Dy2NdFe9Al6 (P6/mmm)

The starting structure is that of NdCo3Ga2 (P6/mmm), with the Nd on one of its sites replaced by Dy, Co replaced by Fe, and Ga replaced by Al.

Method
VASP relaxed the atoms and the lattice in PBE, with PBE PAW potentials (Al, Fe_pv, Nd_3, Dy_3), a 520 eV cutoff, Gaussian smearing of 0.1 eV and 4×4×7 k-points along the computed cell's own vectors. The spins are collinear and spin–orbit coupling is left out, so no moment has an orbital part. An atom's moment is the part within a sphere round it, so the atoms' moments needn't add up to the cell's. In a test, such moments on V to Ni lay typically 0.2 to 0.4 μB from measured ordered moments. In a test, a search of spin orders like the one below ended with antiparallel spins for three in four known antiferromagnets, and with parallel ones for seven in eight ferromagnets.

Computing times, on virtual CPUs of a shared server
Method | k-points | Work | Runs | Total CPU time
PBE (VASP) | 4×4×7 | 1 cell of 18 atoms, relaxed | 4 | 5.4 h
A total includes any relaxation, mostly from another method's geometry, and further runs for band edges, spin states, other properties or references, whose cells and meshes can differ.

The 4f electrons of Nd are frozen in the core, as in Nd³⁺, so no computed moment includes theirs. By Hund's rules the free ion has 3.27 μB, from spin and orbit together, and a crystal's field can lower that. The 4f electrons of Dy are frozen in the core, as in Dy³⁺, so no computed moment includes theirs. By Hund's rules the free ion has 10 μB, from spin and orbit together, and a crystal's field can lower that. The PBE formation energy is against the pure elements, each relaxed by the same method, and has no fitted corrections. In a test on known compounds, such values lay typically 0.05 eV per atom from measured enthalpies, and over 0.18 in one case of ten. It doesn't show whether the crystal is stable against other compounds.

Results
Net spin moment of the 18-atom cell, without the 4f electrons of Nd and Dy: PBE gives 15.24 μB
Formation energy: PBE gives −0.260 eV/atom
Volume: PBE gives 15.64 Å³ per atom

In PBE the state given has parallel spins, and no gap or one of under 0.1 eV. Its spins started with sizes of 3 μB on Fe. The crystal was first relaxed from a start with parallel spins, and two other patterns of signs were then tried at that geometry. The first state is the one given. The nearest other had antiparallel spins that don't cancel, with a net moment of 2.86 μB for this cell, and lay 186 meV per atom of Fe above it. An order that wasn't tried may lie lower. The relaxation kept the symmetry of the atoms and their starting spins. Any distortions of under 0.02 Å were then averaged out.

Structure
The crystal is hexagonal, P6/mmm (No. 191), with a = 8.928 Å, c = 4.077 Å. These and the sites are of the conventional cell, and the computed one has 18 atoms.

Element | Site | Position | Spin moment in PBE, without the 4f electrons of Nd and Dy (μB)
Al | 6k | 0, 0.3172, 1/2 | −0.04
Fe | 3f | 0, 1/2, 0 | 1.94
Fe | 6l | 0.1848, 0.3697, 0 | 1.85
Nd | 1a | 0, 0, 0 | −0.18
Dy | 2d | 1/3, 2/3, 1/2 | −0.30